Relaxed structures: TiMoN2

Films of TiMoN2 with (10-10) faces were cut to different thicknesses. Each has the bulk's composition, and bare surfaces. The in-plane lattice was held at the bulk's, and all atoms relaxed.

The (10-10) surface of TiMoN2 (P-3m1), 12.3 Å film, relaxed in PBEsol:
20
Lattice="2.8316 0 0 0 5.5277 0 0 0 24.4439" pbc="T T F"
N 0 5.295 6.83
N 0 2.493 7.234
Ti 1.416 3.892 7.2
Mo 1.416 1.07 7.534
N 1.416 4.142 9.11
Ti 0 2.735 9.535
Mo 0 0.014 9.874
N 1.416 1.453 10.591
N 0 4.064 11.407
Mo 1.416 0 12.222
Ti 1.416 2.764 12.222
N 0 1.464 13.037
N 1.416 4.074 13.853
Mo 0 5.514 14.57
Ti 0 2.793 14.909
N 1.416 1.385 15.333
Mo 1.416 4.458 16.91
Ti 1.416 1.636 17.244
N 0 3.035 17.21
N 0 0.233 17.614
